Computed properties of LaYGe2 (Amm2)

This crystal was built from LaYGa2 (Amm2) by replacing Ga by Ge.

Structure relaxed by r2SCAN in our DFT code. Relaxed separately: PBEsol (our DFT code).

Computing times, on virtual CPUs of a shared AMD EPYC server
Method | k-points | One run
r2SCAN (our DFT code) | 10×10×10 | 1.7 min on 1 CPU
PBEsol (our DFT code) | 10×10×10 | 57 s on 1 CPU
LAK (VASP) | 10×10×10 | not given
HSE06 (our DFT code) | 8×8×8 | 70 s on 4 CPUs
One run is the wall time to compute the 4-atom cell from scratch, at fixed geometry with those k-points, plus any analysis of its bands, orbitals and charges, which differs between methods.

The plasma energy is the unscreened one, from the bands' slopes on the Fermi surface, which was sampled on a fine grid of its own, and not on the k-mesh. It is not the plasmon's energy, which is shifted by transitions between bands. Among metals that have been measured, Drude fits to optical data mostly come within 10% of such values for simple and noble metals. They are up to about 40% lower for transition metals and their compounds, and lower still for strongly correlated ones. The mean over directions is a root mean square. The resistivity is only the part that phonons cause in a perfect, ordered crystal, by the Boltzmann equation with harmonic phonons and no thermal expansion. In tests, half of 74 compounds measured 1.1 to 2 times r2SCAN's value, or 1.2 to 2.1 times PBEsol's, in part from their defects. A quarter measured more, carbides often several times as much, and a few about a third less than was computed. The mean over directions is the inverse of the mean conductivity, and is near a polycrystal's value.

The crystal is orthorhombic (Amm2). Its primitive cell in JSON:
{"lattice_angstrom": [[4.0484, 0.0, 0.0], [0.0, 2.2302, 5.5465], [0.0, -2.2302, 5.5465]], "species": ["Ge", "Ge", "Y", "La"], "fractional": [[0.0, 0.2738, 0.2738], [0.5, 0.4352, 0.4352], [0.5, 0.7224, 0.7224], [0.0, 0.998, 0.998]]}

Method | Formation energy (eV/atom) | Volume per atom (Å³) | Resistivity from phonons at 300 K (mean over directions), in μΩ cm | Drude plasma energy (mean over directions), in eV
r2SCAN | −0.926 | 25.04 | 59.7 | 3.22
PBEsol | −0.890 | 24.15 | 49.7 | 3.21

It has no band gap in r2SCAN, and the states at the Fermi level are mainly Y d and La d. It has none in HSE06 either.

At 0 K, r2SCAN finds no imaginary vibration in a supercell of 108 atoms.